Relaxed structures: PbSn4Te5

In PbSn4Te5, every Te atom was replaced by S or Se. Each began in the structure of PbSn4Te5, and the atoms and the lattice relaxed within its symmetry.

PbSn4S5 (I4/mmm), unstable to distortion according to a learned potential, relaxed in PBE (CP2K):
{"group": "I4/mmm", "cell": {"a": 4.173, "c": 29.511}, "sites": [["Pb", "2a", 0, 0, 0], ["S", "2b", 0, 0, 0.5], ["S", "4e", 0, 0, 0.102], ["S", "4e", 0, 0, 0.3006], ["Sn", "4e", 0, 0, 0.2001], ["Sn", "4e", 0, 0, 0.3992]]}

PbSn4Se5 (I4/mmm), relaxed in PBE (CP2K):
{"group": "I4/mmm", "cell": {"a": 4.318, "c": 30.548}, "sites": [["Pb", "2a", 0, 0, 0], ["Se", "2b", 0, 0, 0.5], ["Se", "4e", 0, 0, 0.1016], ["Se", "4e", 0, 0, 0.3002], ["Sn", "4e", 0, 0, 0.2003], ["Sn", "4e", 0, 0, 0.3995]]}
